Crystal record: TaNbCr2C2 (P3m1)

TaNbCr2C2 was derived from TaNbMo2C2 (P3m1; itself made from Mo2C by substitution) by replacing Mo by Cr.

r2SCAN: meta-GGA DFT (VASP), gave the structure
PBEsol: plane-wave DFT (VASP), relaxed for itself
PET-OMat-S: machine-learned potential, relaxed for itself

Computing times, on virtual CPUs of a shared Intel Xeon server
Method | k-points | One run
r2SCAN (VASP) | 13×13×4 | not given
r2SCAN (GPAW) | 13×13×4 | 98 s on 8 CPUs
PBEsol (VASP) | 13×13×4 | not given
TPSS (Quantum ESPRESSO) | 13×13×4 | not given
PET-OMat-S | n/a | under 1 s on 1 CPU
One run is the wall time to compute the 6-atom cell from scratch, at fixed geometry with those k-points, plus any analysis of its bands, orbitals and charges, which differs between methods.

The properties listed below are for a state with no moment on Cr. The formation energy's elemental references include diamond-cubic C. The density of states is a broadened average over interpolated bands, and can be 20% or more from the value at the Fermi level itself.

Property | r2SCAN | PBEsol | PET-OMat-S
Formation energy (eV/atom) | −0.199 | −0.298 | −0.246
Volume per atom (Å³) | 11.87 | 11.65 | 11.99
Bulk modulus (GPa) | n/a | n/a | 226
Density of states within 0.4 eV of E_F (states/eV per atom) | 0.50 | 0.50 | n/a

It has no band gap in r2SCAN, and the states at the Fermi level are mainly Cr d.

At 0 K, PET-OMat-S finds no imaginary vibration in a supercell of 24 atoms.

The crystal is trigonal (P3m1). Its primitive cell in POSCAR format:
TaNbCr2C2
1.0
3.0078 0 0
-1.5039 2.6048 0
0 0 9.088
C Nb Cr Ta
2 1 2 1
Direct
0.3333 0.6667 0.2389
0.3333 0.6667 0.7368
0 0 0.8803
0.6667 0.3333 0.132
0.6667 0.3333 0.6307
0 0 0.3814